Relaxed structures: CoAl11

One point defect at a time was put into CoAl11: Al vacancy (site 4 of 6); Al-on-Co antisite; B interstitial. The perfect cell has 48 atoms. Its lattice was held, and the atoms relaxed.

A neutral Al vacancy (site 4 of 6) in CoAl11 (P-3m1), 48-atom cell, spin-polarized, relaxed in PBEsol:
{"group": "P3m1", "cell": {"a": 5.641, "c": 26.985}, "sites": [["Al", "1a", 0, 0, 0.1531], ["Al", "1a", 0, 0, 0.499], ["Al", "1a", 0, 0, 0.673], ["Al", "1a", 0, 0, 0.8479], ["Al", "1b", "1/3", "2/3", 0.068], ["Al", "1b", "1/3", "2/3", 0.412], ["Al", "1b", "1/3", "2/3", 0.7609], ["Al", "1c", "2/3", "1/3", 0.2399], ["Al", "1c", "2/3", "1/3", 0.5852], ["Al", "1c", "2/3", "1/3", 0.9345], ["Al", "3d", 0.0002, 0.5001, 0.154], ["Al", "3d", 0.1651, 0.3302, 0.241], ["Al", "3d", 0.1666, 0.3332, 0.9343], ["Al", "3d", 0.1671, 0.3341, 0.5857], ["Al", "3d", 0.3303, 0.1651, 0.4106], ["Al", "3d", 0.3329, 0.1665, 0.0676], ["Al", "3d", 0.3336, 0.1668, 0.7607], ["Al", "3d", 0.5, 0, 0.3258], ["Al", "3d", 0.5, 0.0001, 0.4978], ["Al", "3d", 0.5001, 0.0002, 0.8481], ["Al", "3d", 0.5002, 0.0003, 0.6732], ["Co", "1a", 0, 0, 0.0008], ["Co", "3d", 0.0005, 0.5002, 0.0011]]}

A neutral Al vacancy (site 4 of 6) in CoAl11 (P-3m1), 48-atom cell, spin-polarized, relaxed in r2SCAN (doubtful):
{"group": "P3m1", "cell": {"a": 5.602, "c": 27.042}, "sites": [["Al", "1a", 0, 0, 0.1544], ["Al", "1a", 0, 0, 0.4992], ["Al", "1a", 0, 0, 0.6724], ["Al", "1a", 0, 0, 0.8464], ["Al", "1b", "1/3", "2/3", 0.0693], ["Al", "1b", "1/3", "2/3", 0.4124], ["Al", "1b", "1/3", "2/3", 0.7597], ["Al", "1c", "2/3", "1/3", 0.2412], ["Al", "1c", "2/3", "1/3", 0.5849], ["Al", "1c", "2/3", "1/3", 0.9329], ["Al", "3d", 0, 0.5, 0.3267], ["Al", "3d", 0.0001, 0.5, 0.4982], ["Al", "3d", 0.1655, 0.3309, 0.2418], ["Al", "3d", 0.1668, 0.3335, 0.9327], ["Al", "3d", 0.1669, 0.3339, 0.5855], ["Al", "3d", 0.3312, 0.1656, 0.4115], ["Al", "3d", 0.3331, 0.1665, 0.0689], ["Al", "3d", 0.3338, 0.1669, 0.7597], ["Al", "3d", 0.5, 0.0001, 0.1553], ["Al", "3d", 0.5001, 0.0003, 0.8466], ["Al", "3d", 0.5002, 0.0004, 0.6726], ["Co", "1a", 0, 0, 0.0006], ["Co", "3d", 0.0005, 0.5003, 0.0009]]}

A neutral Al-on-Co antisite in CoAl11 (P-3m1), 48-atom cell, spin-polarized, relaxed in PBEsol:
{"group": "P-3m1", "cell": {"a": 5.641, "c": 26.985}, "sites": [["Al", "1a", 0, 0, 0], ["Al", "1b", 0, 0, 0.5], ["Al", "2c", 0, 0, 0.1553], ["Al", "2c", 0, 0, 0.3282], ["Al", "2d", "1/3", "2/3", 0.0671], ["Al", "2d", "1/3", "2/3", 0.4138], ["Al", "2d", "1/3", "2/3", 0.7583], ["Al", "3f", 0, 0.5, 0.5], ["Al", "6i", 0, 0.5, 0.3281], ["Al", "6i", 0.0026, 0.5013, 0.1563], ["Al", "6i", 0.1659, 0.3318, 0.2421], ["Al", "6i", 0.1666, 0.3332, 0.5861], ["Al", "6i", 0.173, 0.346, 0.9278], ["Co", "3e", 0, 0.5, 0]]}

A neutral Al-on-Co antisite in CoAl11 (P-3m1), 48-atom cell, spin-polarized, relaxed in r2SCAN (doubtful):
{"group": "P-3m1", "cell": {"a": 5.602, "c": 27.042}, "sites": [["Al", "1a", 0, 0, 0], ["Al", "1b", 0, 0, 0.5], ["Al", "2c", 0, 0, 0.1563], ["Al", "2c", 0, 0, 0.3285], ["Al", "2d", "1/3", "2/3", 0.0678], ["Al", "2d", "1/3", "2/3", 0.414], ["Al", "2d", "1/3", "2/3", 0.7578], ["Al", "3f", 0, 0.5, 0.5], ["Al", "6i", 0, 0.5, 0.6715], ["Al", "6i", 0.0021, 0.5011, 0.157], ["Al", "6i", 0.1659, 0.3319, 0.2426], ["Al", "6i", 0.1665, 0.3331, 0.5859], ["Al", "6i", 0.1721, 0.3442, 0.9273], ["Co", "3e", 0, 0.5, 0]]}

A neutral B interstitial in CoAl11 (P-3m1), 48-atom cell, spin-polarized, relaxed in PBEsol:
{"group": "P3m1", "cell": {"a": 5.641, "c": 26.985}, "sites": [["Al", "1a", 0, 0, 0.0649], ["Al", "1a", 0, 0, 0.4173], ["Al", "1a", 0, 0, 0.7613], ["Al", "1b", "1/3", "2/3", 0.2346], ["Al", "1b", "1/3", "2/3", 0.5889], ["Al", "1b", "1/3", "2/3", 0.9326], ["Al", "1c", "2/3", "1/3", 0.1475], ["Al", "1c", "2/3", "1/3", 0.3302], ["Al", "1c", "2/3", "1/3", 0.5035], ["Al", "1c", "2/3", "1/3", 0.6748], ["Al", "1c", "2/3", "1/3", 0.8468], ["Al", "3d", 0.001, 0.5005, 0.064], ["Al", "3d", 0.1663, 0.3326, 0.1495], ["Al", "3d", 0.1666, 0.3331, 0.6747], ["Al", "3d", 0.1667, 0.3333, 0.847], ["Al", "3d", 0.1668, 0.3335, 0.5027], ["Al", "3d", 0.1739, 0.3478, 0.3305], ["Al", "3d", 0.3331, 0.1666, 0.589], ["Al", "3d", 0.3334, 0.1667, 0.9319], ["Al", "3d", 0.3468, 0.1734, 0.2345], ["Al", "3d", 0.5003, 0.0006, 0.761], ["Al", "3d", 0.5003, 0.0006, 0.4166], ["B", "1a", 0, 0, 0.2828], ["Co", "1c", "2/3", "1/3", 0.9982], ["Co", "3d", 0.165, 0.3301, 0.9983]]}

A neutral B interstitial in CoAl11 (P-3m1), 48-atom cell, spin-polarized, relaxed in r2SCAN (doubtful):
{"group": "P3m1", "cell": {"a": 5.602, "c": 27.042}, "sites": [["Al", "1a", 0, 0, 0.0661], ["Al", "1a", 0, 0, 0.4178], ["Al", "1a", 0, 0, 0.7601], ["Al", "1b", "1/3", "2/3", 0.2357], ["Al", "1b", "1/3", "2/3", 0.5885], ["Al", "1b", "1/3", "2/3", 0.931], ["Al", "1c", "2/3", "1/3", 0.1492], ["Al", "1c", "2/3", "1/3", 0.3313], ["Al", "1c", "2/3", "1/3", 0.5032], ["Al", "1c", "2/3", "1/3", 0.6739], ["Al", "1c", "2/3", "1/3", 0.8455], ["Al", "3d", 0.0015, 0.5008, 0.0657], ["Al", "3d", 0.1662, 0.3324, 0.1508], ["Al", "3d", 0.1666, 0.3332, 0.8455], ["Al", "3d", 0.1667, 0.3334, 0.5025], ["Al", "3d", 0.1667, 0.3334, 0.6738], ["Al", "3d", 0.1736, 0.3472, 0.3312], ["Al", "3d", 0.3328, 0.1664, 0.9306], ["Al", "3d", 0.3333, 0.1666, 0.5885], ["Al", "3d", 0.3462, 0.1731, 0.2358], ["Al", "3d", 0.5001, 0.0002, 0.417], ["Al", "3d", 0.5003, 0.0005, 0.7598], ["B", "1a", 0, 0, 0.2838], ["Co", "1c", "2/3", "1/3", 0.9983], ["Co", "3d", 0.1659, 0.3317, 0.9983]]}
